Relaxed structures: CuInTe2

In CuInTe2, one Cu atom in 8 was replaced by Sc, Zr or Rh. All runs used one cell of 32 atoms, in which the atoms and the lattice relaxed.

Sc substituting for Cu in CuInTe2 (I-42d), 1 in 8, spin-polarized, relaxed in r2SCAN (doubtful: the k-mesh, or the interpolation on it, may be too coarse):
{"group": "I-4", "cell": {"a": 8.97, "c": 25.013}, "sites": [["Cu", "2a", 0, 0, 0], ["Cu", "2b", 0, 0, 0.5], ["Cu", "2c", 0, 0.5, 0.25], ["Cu", "8g", 0.2392, 0.7476, 0.1218], ["In", "4e", 0, 0, 0.2494], ["In", "4f", 0, 0.5, 0.5017], ["In", "8g", 0.2386, 0.2504, 0.1218], ["Sc", "2d", 0, 0.5, 0.75], ["Te", "8g", 0.0171, 0.2357, 0.4395], ["Te", "8g", 0.0178, 0.743, 0.6803], ["Te", "8g", 0.0186, 0.73, 0.1875], ["Te", "8g", 0.0191, 0.2316, 0.9384]]}

Sc substituting for Cu in CuInTe2 (I-42d), 1 in 8, spin-polarized, relaxed in PBEsol (doubtful: the k-mesh, or the interpolation on it, may be too coarse):
{"group": "I-4", "cell": {"a": 8.905, "c": 24.712}, "sites": [["Cu", "2a", 0, 0, 0], ["Cu", "2b", 0, 0, 0.5], ["Cu", "2c", 0, 0.5, 0.25], ["Cu", "8g", 0.2393, 0.7469, 0.1218], ["In", "4e", 0, 0, 0.2495], ["In", "4f", 0, 0.5, 0.5018], ["In", "8g", 0.2386, 0.2497, 0.1218], ["Sc", "2d", 0, 0.5, 0.75], ["Te", "8g", 0.0181, 0.234, 0.4396], ["Te", "8g", 0.0198, 0.7419, 0.6799], ["Te", "8g", 0.0202, 0.7284, 0.1876], ["Te", "8g", 0.0213, 0.2299, 0.9384]]}

Sc substituting for Cu in CuInTe2 (I-42d), 1 in 8, spin-polarized, relaxed in r2SCAN+D3(BJ)-ATM (doubtful: the k-mesh, or the interpolation on it, may be too coarse):
{"group": "I-4", "cell": {"a": 8.93, "c": 24.865}, "sites": [["Cu", "2a", 0, 0, 0], ["Cu", "2b", 0, 0, 0.5], ["Cu", "2c", 0, 0.5, 0.25], ["Cu", "8g", 0.2392, 0.7475, 0.1218], ["In", "4e", 0, 0, 0.2495], ["In", "4f", 0, 0.5, 0.5018], ["In", "8g", 0.2384, 0.2504, 0.1219], ["Sc", "2d", 0, 0.5, 0.75], ["Te", "8g", 0.0172, 0.2355, 0.4395], ["Te", "8g", 0.0179, 0.7432, 0.6802], ["Te", "8g", 0.0189, 0.7301, 0.1877], ["Te", "8g", 0.0192, 0.2314, 0.9384]]}

Zr substituting for Cu in CuInTe2 (I-42d), 1 in 8, spin-polarized, relaxed in r2SCAN (doubtful: the k-mesh, or the interpolation on it, may be too coarse):
{"group": "I-4", "cell": {"a": 8.952, "c": 25.148}, "sites": [["Cu", "2a", 0, 0, 0], ["Cu", "2b", 0, 0, 0.5], ["Cu", "2c", 0, 0.5, 0.25], ["Cu", "8g", 0.2391, 0.7485, 0.1215], ["In", "4e", 0, 0, 0.2479], ["In", "4f", 0, 0.5, 0.5022], ["In", "8g", 0.2397, 0.2527, 0.1216], ["Te", "8g", 0.0183, 0.2313, 0.9382], ["Te", "8g", 0.0188, 0.7457, 0.6805], ["Te", "8g", 0.019, 0.7296, 0.1874], ["Te", "8g", 0.0193, 0.2363, 0.4401], ["Zr", "2d", 0, 0.5, 0.75]]}

Zr substituting for Cu in CuInTe2 (I-42d), 1 in 8, spin-polarized, relaxed in PBEsol (doubtful: the k-mesh, or the interpolation on it, may be too coarse):
{"group": "I-4", "cell": {"a": 8.888, "c": 24.873}, "sites": [["Cu", "2a", 0, 0, 0], ["Cu", "2b", 0, 0, 0.5], ["Cu", "2c", 0, 0.5, 0.25], ["Cu", "8g", 0.2391, 0.7481, 0.1215], ["In", "4e", 0, 0, 0.2474], ["In", "4f", 0, 0.5, 0.502], ["In", "8g", 0.2402, 0.2517, 0.1216], ["Te", "8g", 0.0206, 0.7275, 0.1873], ["Te", "8g", 0.0206, 0.2342, 0.44], ["Te", "8g", 0.0207, 0.2299, 0.9385], ["Te", "8g", 0.0216, 0.7437, 0.6808], ["Zr", "2d", 0, 0.5, 0.75]]}

Zr substituting for Cu in CuInTe2 (I-42d), 1 in 8, spin-polarized, relaxed in r2SCAN+D3(BJ)-ATM (doubtful: the k-mesh, or the interpolation on it, may be too coarse):
{"group": "I-4", "cell": {"a": 8.911, "c": 25.018}, "sites": [["Cu", "2a", 0, 0, 0], ["Cu", "2b", 0, 0, 0.5], ["Cu", "2c", 0, 0.5, 0.25], ["Cu", "8g", 0.2392, 0.7483, 0.1216], ["In", "4e", 0, 0, 0.248], ["In", "4f", 0, 0.5, 0.5024], ["In", "8g", 0.2395, 0.253, 0.1216], ["Te", "8g", 0.0183, 0.231, 0.9381], ["Te", "8g", 0.0188, 0.7461, 0.6803], ["Te", "8g", 0.0191, 0.7295, 0.1874], ["Te", "8g", 0.0194, 0.2363, 0.4402], ["Zr", "2d", 0, 0.5, 0.75]]}

Rh substituting for Cu in CuInTe2 (I-42d), 1 in 8, relaxed in r2SCAN (doubtful: the k-mesh, or the interpolation on it, may be too coarse):
{"group": "I-4", "cell": {"a": 8.805, "c": 25.1}, "sites": [["Cu", "2a", 0, 0, 0], ["Cu", "2b", 0, 0, 0.5], ["Cu", "2c", 0, 0.5, 0.25], ["Cu", "8g", 0.2476, 0.7508, 0.1244], ["In", "4e", 0, 0, 0.2517], ["In", "4f", 0, 0.5, 0.5004], ["In", "8g", 0.2486, 0.2495, 0.6248], ["Rh", "2d", 0, 0.5, 0.75], ["Te", "8g", 0.0151, 0.7342, 0.1878], ["Te", "8g", 0.016, 0.2325, 0.9375], ["Te", "8g", 0.0176, 0.2338, 0.4378], ["Te", "8g", 0.0208, 0.7273, 0.6866]]}

Rh substituting for Cu in CuInTe2 (I-42d), 1 in 8, relaxed in PBEsol (doubtful: the k-mesh, or the interpolation on it, may be too coarse):
{"group": "I-4", "cell": {"a": 8.761, "c": 24.796}, "sites": [["Cu", "2a", 0, 0, 0], ["Cu", "2b", 0, 0, 0.5], ["Cu", "2c", 0, 0.5, 0.25], ["Cu", "8g", 0.2466, 0.7504, 0.1241], ["In", "4e", 0, 0, 0.2517], ["In", "4f", 0, 0.5, 0.5005], ["In", "8g", 0.2482, 0.2492, 0.625], ["Rh", "2d", 0, 0.5, 0.75], ["Te", "8g", 0.0171, 0.7325, 0.1879], ["Te", "8g", 0.0175, 0.2306, 0.9374], ["Te", "8g", 0.0193, 0.2319, 0.438], ["Te", "8g", 0.0237, 0.726, 0.6866]]}

Rh substituting for Cu in CuInTe2 (I-42d), 1 in 8, relaxed in r2SCAN+D3(BJ)-ATM (doubtful: the k-mesh, or the interpolation on it, may be too coarse):
{"group": "I-4", "cell": {"a": 8.765, "c": 24.976}, "sites": [["Cu", "2a", 0, 0, 0], ["Cu", "2b", 0, 0, 0.5], ["Cu", "2c", 0, 0.5, 0.25], ["Cu", "8g", 0.2472, 0.7506, 0.1243], ["In", "4e", 0, 0, 0.2517], ["In", "4f", 0, 0.5, 0.5005], ["In", "8g", 0.2487, 0.2493, 0.6248], ["Rh", "2d", 0, 0.5, 0.75], ["Te", "8g", 0.0153, 0.7341, 0.1879], ["Te", "8g", 0.0161, 0.2322, 0.9375], ["Te", "8g", 0.0177, 0.2337, 0.4379], ["Te", "8g", 0.0211, 0.7276, 0.6865]]}
